Relaxed structures: CoNi3Ge2Si2

A uniaxial stress strained CoNi3Ge2Si2 along [001]. Positive strain is tensile. Indices refer to the conventional cell of the ordered crystal (Pm). The atoms and the rest of the lattice relaxed, so that the only stress is the imposed one.

CoNi3Ge2Si2 (Pm), relaxed in r2SCAN (VASP):
{"group": "Pm", "cell": {"a": 5.269, "b": 3.281, "c": 5.764, "beta": 90.07}, "sites": [["Co", "1a", 0.9951, 0, 0.8078], ["Ge", "1a", 0.1834, 0, 0.4254], ["Ge", "1b", 0.3066, 0.5, 0.9192], ["Ni", "1a", 0.5168, 0, 0.6899], ["Ni", "1b", 0.5074, 0.5, 0.3078], ["Ni", "1b", 0.9829, 0.5, 0.1906], ["Si", "1a", 0.6886, 0, 0.0758], ["Si", "1b", 0.8192, 0.5, 0.5834]]}

CoNi3Ge2Si2 (Pm), +0.5% uniaxial strain along [001], relaxed in r2SCAN (VASP):
{"group": "Pm", "cell": {"a": 5.274, "b": 3.268, "c": 5.792, "beta": 90.08}, "sites": [["Co", "1a", 0.9948, 0, 0.8075], ["Ge", "1a", 0.1838, 0, 0.4264], ["Ge", "1b", 0.3063, 0.5, 0.9201], ["Ni", "1a", 0.5166, 0, 0.6901], ["Ni", "1b", 0.5077, 0.5, 0.3074], ["Ni", "1b", 0.9831, 0.5, 0.1909], ["Si", "1a", 0.6888, 0, 0.0749], ["Si", "1b", 0.8189, 0.5, 0.5826]]}

CoNi3Ge2Si2 (Pm), +0.5% uniaxial strain along [001], relaxed in PBEsol (VASP):
{"group": "Pm", "cell": {"a": 5.31, "b": 3.232, "c": 5.76, "beta": 90.05}, "sites": [["Co", "1a", 0.9953, 0, 0.8094], ["Ge", "1a", 0.1848, 0, 0.4259], ["Ge", "1b", 0.3057, 0.5, 0.9199], ["Ni", "1a", 0.518, 0, 0.6879], ["Ni", "1b", 0.5074, 0.5, 0.3095], ["Ni", "1b", 0.9816, 0.5, 0.1897], ["Si", "1a", 0.6883, 0, 0.0749], ["Si", "1b", 0.8188, 0.5, 0.5829]]}

CoNi3Ge2Si2 (Pm), +1% uniaxial strain along [001], relaxed in r2SCAN (VASP):
{"group": "Pm", "cell": {"a": 5.283, "b": 3.25, "c": 5.82, "beta": 90.08}, "sites": [["Co", "1a", 0.9944, 0, 0.8072], ["Ge", "1a", 0.1842, 0, 0.4274], ["Ge", "1b", 0.3059, 0.5, 0.9213], ["Ni", "1a", 0.5163, 0, 0.6903], ["Ni", "1b", 0.5082, 0.5, 0.3071], ["Ni", "1b", 0.9833, 0.5, 0.1913], ["Si", "1a", 0.6891, 0, 0.0738], ["Si", "1b", 0.8186, 0.5, 0.5816]]}

CoNi3Ge2Si2 (Pm), +1% uniaxial strain along [001], relaxed in PBEsol (VASP):
{"group": "Pm", "cell": {"a": 5.316, "b": 3.217, "c": 5.789, "beta": 90.06}, "sites": [["Co", "1a", 0.995, 0, 0.809], ["Ge", "1a", 0.1852, 0, 0.4269], ["Ge", "1b", 0.3054, 0.5, 0.9211], ["Ni", "1a", 0.5177, 0, 0.6881], ["Ni", "1b", 0.5078, 0.5, 0.3091], ["Ni", "1b", 0.9819, 0.5, 0.1901], ["Si", "1a", 0.6886, 0, 0.0739], ["Si", "1b", 0.8185, 0.5, 0.5819]]}

CoNi3Ge2Si2 (Pm), +1.5% uniaxial strain along [001], relaxed in r2SCAN (VASP):
{"group": "Pm", "cell": {"a": 5.288, "b": 3.236, "c": 5.849, "beta": 90.08}, "sites": [["Co", "1a", 0.9941, 0, 0.8068], ["Ge", "1a", 0.1846, 0, 0.4282], ["Ge", "1b", 0.3056, 0.5, 0.9223], ["Ni", "1a", 0.516, 0, 0.6906], ["Ni", "1b", 0.5086, 0.5, 0.3067], ["Ni", "1b", 0.9835, 0.5, 0.1917], ["Si", "1a", 0.6893, 0, 0.0729], ["Si", "1b", 0.8182, 0.5, 0.5808]]}

CoNi3Ge2Si2 (Pm), +1.5% uniaxial strain along [001], relaxed in PBEsol (VASP):
{"group": "Pm", "cell": {"a": 5.324, "b": 3.2, "c": 5.818, "beta": 90.06}, "sites": [["Co", "1a", 0.9946, 0, 0.8086], ["Ge", "1a", 0.1856, 0, 0.4279], ["Ge", "1b", 0.3051, 0.5, 0.9223], ["Ni", "1a", 0.5174, 0, 0.6883], ["Ni", "1b", 0.5083, 0.5, 0.3088], ["Ni", "1b", 0.9821, 0.5, 0.1904], ["Si", "1a", 0.6888, 0, 0.0727], ["Si", "1b", 0.8181, 0.5, 0.5809]]}

CoNi3Ge2Si2 (Pm), +1.5% uniaxial strain along [001], other dimensions held, relaxed in r2SCAN (VASP):
{"group": "Pm", "cell": {"a": 5.269, "b": 3.282, "c": 5.849, "beta": 90.07}, "sites": [["Co", "1a", 0.9944, 0, 0.8062], ["Ge", "1a", 0.1843, 0, 0.4269], ["Ge", "1b", 0.3056, 0.5, 0.9205], ["Ni", "1a", 0.5158, 0, 0.6916], ["Ni", "1b", 0.5081, 0.5, 0.3061], ["Ni", "1b", 0.9839, 0.5, 0.192], ["Si", "1a", 0.6899, 0, 0.0745], ["Si", "1b", 0.8179, 0.5, 0.5823]]}

CoNi3Ge2Si2 (Pm), +1.5% uniaxial strain along [001], other dimensions held, relaxed in PBEsol (VASP):
{"group": "Pm", "cell": {"a": 5.303, "b": 3.249, "c": 5.818, "beta": 90.04}, "sites": [["Co", "1a", 0.9949, 0, 0.8082], ["Ge", "1a", 0.1853, 0, 0.4262], ["Ge", "1b", 0.3051, 0.5, 0.9201], ["Ni", "1a", 0.5173, 0, 0.6891], ["Ni", "1b", 0.5078, 0.5, 0.3084], ["Ni", "1b", 0.9825, 0.5, 0.1906], ["Si", "1a", 0.6892, 0, 0.0747], ["Si", "1b", 0.8179, 0.5, 0.5828]]}
